Relaxed structures: MgZn3SSe2Te

In MgZn3SSe2Te, every Mg atom was replaced by Ge, Hg or Pb. Each began in the structure of MgZn3SSe2Te, and the atoms and the lattice relaxed within its symmetry.

MgZn3SSe2Te (Pm), relaxed in PBE (GPAW):
{"group": "Pm", "cell": {"a": 7.147, "b": 4.112, "c": 7.182, "beta": 109.07}, "sites": [["Mg", "1a", 0.0107, 0, 0.9697], ["S", "1a", 0.8673, 0, 0.611], ["Se", "1a", 0.3855, 0, 0.1354], ["Se", "1b", 0.3721, 0.5, 0.63], ["Te", "1b", 0.8726, 0.5, 0.1315], ["Zn", "1a", 0.5067, 0, 0.5083], ["Zn", "1b", 0.4895, 0.5, 0.9991], ["Zn", "1b", 0.9957, 0.5, 0.515]]}
